Relaxed structures: Li9Mg2CoO3

In Li9Mg2CoO3, every Co atom was replaced by Zn, Ge or Cd. Each began in the structure of Li9Mg2CoO3, and the atoms and the lattice relaxed within its symmetry.

Li9Mg2ZnO3 (P-3m1), relaxed in PBEsol:
{"group": "P-3m1", "cell": {"a": 5.695, "c": 6.946}, "sites": [["Li", "3e", 0, 0.5, 0], ["Li", "6i", 0.1612, 0.3225, 0.3194], ["Mg", "2d", "1/3", "2/3", 0.6472], ["O", "1b", 0, 0, 0.5], ["O", "2d", "1/3", "2/3", 0.1678], ["Zn", "1a", 0, 0, 0]]}

Li9Mg2GeO3 (P-3m1), unstable to distortion according to a learned potential, relaxed in PBEsol:
{"group": "P-3m1", "cell": {"a": 5.773, "c": 7.075}, "sites": [["Ge", "1a", 0, 0, 0], ["Li", "3e", 0, 0.5, 0], ["Li", "6i", 0.1484, 0.2967, 0.3273], ["Mg", "2d", "1/3", "2/3", 0.6471], ["O", "1b", 0, 0, 0.5], ["O", "2d", "1/3", "2/3", 0.3755]]}

Li9Mg2CdO3 (P-3m1), relaxed in PBEsol:
{"group": "P-3m1", "cell": {"a": 5.736, "c": 7.021}, "sites": [["Cd", "1a", 0, 0, 0], ["Li", "3e", 0, 0.5, 0], ["Li", "6i", 0.1637, 0.3275, 0.326], ["Mg", "2d", "1/3", "2/3", 0.657], ["O", "1b", 0, 0, 0.5], ["O", "2d", "1/3", "2/3", 0.1685]]}

Li9Mg2CdO3 (P-3m1), held on the lattice of Li9Mg2CoO3, relaxed in r2SCAN:
{"group": "P-3m1", "cell": {"a": 5.756, "c": 6.786}, "sites": [["Cd", "1a", 0, 0, 0], ["Li", "3e", 0, 0.5, 0], ["Li", "6i", 0.1638, 0.3275, 0.3263], ["Mg", "2d", "1/3", "2/3", 0.6554], ["O", "1b", 0, 0, 0.5], ["O", "2d", "1/3", "2/3", 0.1695]]}

Li9Mg2CdO3 (P-3m1), held on the lattice of Li9Mg2CoO3, relaxed in PBEsol:
{"group": "P-3m1", "cell": {"a": 5.691, "c": 6.731}, "sites": [["Cd", "1a", 0, 0, 0], ["Li", "3e", 0, 0.5, 0], ["Li", "6i", 0.1635, 0.327, 0.3262], ["Mg", "2d", "1/3", "2/3", 0.6572], ["O", "1b", 0, 0, 0.5], ["O", "2d", "1/3", "2/3", 0.1699]]}
